Crystal record: CuAg3Br4 (P-43m)

CuAg3Br4 was built from AgBr (F-43m) by replacing 25% of the Ag by Cu in an ordered pattern.

The geometry is from PBE (VASP, 500 eV cutoff) under symmetry constraints. Values from the machine-learned potential PET-MAD-S 1.6+D3(BJ) follow a separate relaxation.

Computing times, on virtual CPUs of a shared server
Method | k-points | One run
PBE (VASP) | 4×4×4 | 1.8 min on 1 CPU
PET-MAD-S 1.6+D3(BJ) | n/a | under 1 s on 1 CPU
One run is the wall time to compute the 8-atom cell from scratch, at fixed geometry with those k-points, plus any analysis of its bands, orbitals and charges, which differs between methods.

The formation energy's elemental references include the Br2 molecule.

The crystal is cubic (P-43m). Its primitive cell in POSCAR format:
CuAg3Br4
1.0
0 -6.1583 0
-6.1583 0 0
0 0 -6.1583
Br Cu Ag
4 1 3
Direct
0.7671 0.7671 0.7671
0.7671 0.2329 0.2329
0.2329 0.7671 0.2329
0.2329 0.2329 0.7671
0 0 0
0 0.5 0.5
0.5 0 0.5
0.5 0.5 0

Cu has 4 Br at 2.48 Å; Ag has 4 Br at 2.73 Å.

Property | PBE | PET-MAD-S 1.6+D3(BJ)
Band gap (eV) | 0.55 | n/a
Formation energy (eV/atom) | −0.398 | −0.484
Volume per atom (Å³) | 29.19 | 27.61
Bulk modulus (GPa) | 31 | 38
Harmonic-mean electron mass (m_e) | 0.167 | n/a
Harmonic-mean hole mass (m_e) | 0.64 | n/a
Shear modulus (GPa) | 6 | 3

In PBE the gap is direct in this ordered cell; the valence edge is mainly Cu d and Br p; the conduction edge is mainly Ag s and Br s. The tight-binding model GFN1-xTB disagrees on the harmonic-mean hole mass, giving 2.56 m_e. Local-orbital vdW-DF-cx in the program SIESTA disagrees on the band gap, giving 0.84 eV.

At 0 K, PBE finds no imaginary vibration at the zone centre, though local-orbital vdW-DF-cx in the program SIESTA finds almost no stiffness against one strain.